Relaxed structures: SiGe

Films of SiGe with (100) faces were cut to different thicknesses. Hydrogen caps every broken bond. Indices refer to the conventional cell of the ordered crystal (Pnma). On the hexagonal axes of the simpler crystal in which Si and Ge aren't told apart, (100) is of the type {0001}. The in-plane lattice was held at the bulk's, and all atoms relaxed.

The (100) surface of SiGe (Pnma), 9.8 Å film, hydrogen-capped, relaxed in PBE (GPAW):
16
Lattice="3.9475 0 0 0 6.8454 0 0 0 23.5338" pbc="T T F"
H 0.987 3.973 6.549
H 2.961 0.59 6.647
Ge 0.987 4.016 8.116
Si 2.961 0.549 8.154
Si 0.987 6.299 8.887
Ge 2.961 2.827 8.95
Ge 0.987 6.251 11.325
Si 2.961 2.875 11.384
Si 0.987 3.97 12.149
Ge 2.961 0.595 12.209
Si 2.961 0.546 14.647
Ge 0.987 4.018 14.583
Ge 2.961 2.829 15.417
Si 0.987 6.296 15.38
H 0.987 6.255 16.887
H 2.961 2.873 16.984

The (100) surface of SiGe (Pnma), 13.1 Å film, hydrogen-capped, relaxed in PBE (GPAW):
20
Lattice="3.9475 0 0 0 6.8454 0 0 0 26.7986" pbc="T T F"
H 0.987 3.972 6.55
H 2.961 0.59 6.648
Ge 0.987 4.016 8.117
Si 2.961 0.548 8.154
Si 0.987 6.299 8.889
Ge 2.961 2.827 8.951
Ge 0.987 6.252 11.327
Si 2.961 2.875 11.386
Si 0.987 3.97 12.149
Ge 2.961 0.595 12.212
Ge 0.987 4.018 14.587
Si 2.961 0.547 14.65
Si 0.987 6.298 15.413
Ge 2.961 2.829 15.471
Ge 0.987 6.25 17.848
Si 2.961 2.876 17.91
Si 0.987 3.971 18.644
Ge 2.961 0.593 18.682
H 2.961 0.55 20.249
H 0.987 4.013 20.151

The (100) surface of SiGe (Pnma), 16.3 Å film, hydrogen-capped, relaxed in PBE (GPAW):
24
Lattice="3.9475 0 0 0 6.8454 0 0 0 30.0635" pbc="T T F"
H 0.987 3.973 6.55
H 2.961 0.591 6.648
Ge 0.987 4.017 8.117
Si 2.961 0.549 8.154
Si 0.987 6.3 8.888
Ge 2.961 2.828 8.951
Ge 0.987 6.252 11.327
Si 2.961 2.876 11.386
Si 0.987 3.97 12.15
Ge 2.961 0.596 12.212
Ge 0.987 4.017 14.59
Si 2.961 0.547 14.652
Si 0.987 6.298 15.412
Ge 2.961 2.828 15.474
Si 2.961 2.875 17.914
Ge 0.987 6.25 17.851
Ge 2.961 0.593 18.736
Si 0.987 3.97 18.677
Ge 0.987 4.018 21.112
Si 2.961 0.546 21.175
Ge 2.961 2.829 21.947
Si 0.987 6.296 21.909
H 0.987 6.255 23.416
H 2.961 2.873 23.514

The (100) surface of SiGe (Pnma), 19.6 Å film, hydrogen-capped, relaxed in PBE (GPAW):
28
Lattice="3.9475 0 0 0 6.8454 0 0 0 33.3283" pbc="T T F"
H 2.961 0.591 6.648
H 0.987 3.972 6.55
Ge 0.987 4.016 8.117
Si 2.961 0.549 8.155
Si 0.987 6.299 8.889
Ge 2.961 2.827 8.952
Ge 0.987 6.252 11.328
Si 2.961 2.875 11.387
Si 0.987 3.97 12.15
Ge 2.961 0.595 12.213
Ge 0.987 4.017 14.59
Si 2.961 0.547 14.652
Si 0.987 6.298 15.413
Ge 2.961 2.828 15.474
Si 2.961 2.875 17.915
Ge 0.987 6.251 17.854
Ge 2.961 0.594 18.738
Si 0.987 3.969 18.676
Ge 0.987 4.018 21.116
Si 2.961 0.547 21.178
Si 0.987 6.298 21.941
Ge 2.961 2.829 22
Si 2.961 2.876 24.439
Ge 0.987 6.25 24.376
Ge 2.961 0.593 25.211
Si 0.987 3.972 25.173
H 0.987 4.013 26.68
H 2.961 0.549 26.778
